Relaxed structures: PtSSe

In PtSSe, one Se atom in 8 was replaced by P or I. All runs used one cell of 24 atoms, in which the atoms and the lattice relaxed.

PtSSe (R-3m), relaxed in HSE06+D3(BJ):
{"group": "R-3m", "cell": {"a": 3.592, "c": 30.477}, "sites": [["Pt", "6c", 0, 0, 0.075], ["S", "6c", 0, 0, 0.3695], ["Se", "6c", 0, 0, 0.2147]]}

P substituting for Se in PtSSe (R-3m), 1 in 8, relaxed in r2SCAN+D3(BJ):
{"group": "R3m", "cell": {"a": 7.246, "c": 31.174}, "sites": [["P", "3a", 0, 0, 0.7813], ["Pt", "3a", 0, 0, 0.0755], ["Pt", "3a", 0, 0, 0.9249], ["Pt", "9b", 0.0001, 0.5, 0.9248], ["Pt", "9b", 0.1694, 0.3388, 0.4091], ["S", "3a", 0, 0, 0.3683], ["S", "3a", 0, 0, 0.6296], ["S", "9b", 0.0025, 0.5012, 0.3713], ["S", "9b", 0.167, 0.3341, 0.9632], ["Se", "3a", 0, 0, 0.215], ["Se", "9b", 0.1669, 0.3337, 0.5482], ["Se", "9b", 0.167, 0.334, 0.1185]]}

P substituting for Se in PtSSe (R-3m), 1 in 8, relaxed in rVV10:
{"group": "R3m", "cell": {"a": 7.395, "c": 31.451}, "sites": [["P", "3a", 0, 0, 0.2179], ["Pt", "3a", 0, 0, 0.0756], ["Pt", "3a", 0, 0, 0.9239], ["Pt", "9b", 0.0061, 0.503, 0.9235], ["Pt", "9b", 0.1667, 0.3334, 0.4092], ["S", "3a", 0, 0, 0.3706], ["S", "3a", 0, 0, 0.6314], ["S", "9b", 0.001, 0.5005, 0.3703], ["S", "9b", 0.1679, 0.3359, 0.9619], ["Se", "3a", 0, 0, 0.7862], ["Se", "9b", 0.0006, 0.5003, 0.2137], ["Se", "9b", 0.0007, 0.5003, 0.7863]]}

P substituting for Se in PtSSe (R-3m), 1 in 8, relaxed in HSE06+D3(BJ):
{"group": "R3m", "cell": {"a": 7.187, "c": 29.79}, "sites": [["P", "3a", 0, 0, 0.7823], ["Pt", "3a", 0, 0, 0.0752], ["Pt", "3a", 0, 0, 0.9253], ["Pt", "9b", 0.0002, 0.5001, 0.925], ["Pt", "9b", 0.169, 0.338, 0.4089], ["S", "3a", 0, 0, 0.3674], ["S", "3a", 0, 0, 0.6309], ["S", "9b", 0.0026, 0.5013, 0.3698], ["S", "9b", 0.1672, 0.3345, 0.9647], ["Se", "3a", 0, 0, 0.2138], ["Se", "9b", 0.1669, 0.3338, 0.1194], ["Se", "9b", 0.1675, 0.3351, 0.5471]]}

I substituting for Se in PtSSe (R-3m), 1 in 8, relaxed in r2SCAN+D3(BJ) (doubtful):
{"group": "R3m", "cell": {"a": 7.273, "c": 32.082}, "sites": [["I", "3a", 0, 0, 0.7938], ["Pt", "3a", 0, 0, 0.074], ["Pt", "3a", 0, 0, 0.9254], ["Pt", "9b", 0.0003, 0.5002, 0.9253], ["Pt", "9b", 0.0038, 0.5019, 0.0733], ["S", "3a", 0, 0, 0.3694], ["S", "3a", 0, 0, 0.6292], ["S", "9b", 0.1669, 0.3338, 0.7034], ["S", "9b", 0.1672, 0.3344, 0.9625], ["Se", "3a", 0, 0, 0.2165], ["Se", "9b", 0.0014, 0.5007, 0.217], ["Se", "9b", 0.1671, 0.3341, 0.1158]]}

I substituting for Se in PtSSe (R-3m), 1 in 8, relaxed in rVV10:
{"group": "R3m", "cell": {"a": 7.425, "c": 32.254}, "sites": [["I", "3a", 0, 0, 0.7949], ["Pt", "3a", 0, 0, 0.0743], ["Pt", "3a", 0, 0, 0.9251], ["Pt", "9b", 0.0004, 0.5002, 0.925], ["Pt", "9b", 0.0038, 0.5019, 0.0735], ["S", "3a", 0, 0, 0.3691], ["S", "3a", 0, 0, 0.6294], ["S", "9b", 0.1668, 0.3337, 0.7032], ["S", "9b", 0.1673, 0.3347, 0.9627], ["Se", "3a", 0, 0, 0.2154], ["Se", "9b", 0.0018, 0.5009, 0.2161], ["Se", "9b", 0.1672, 0.3344, 0.1167]]}
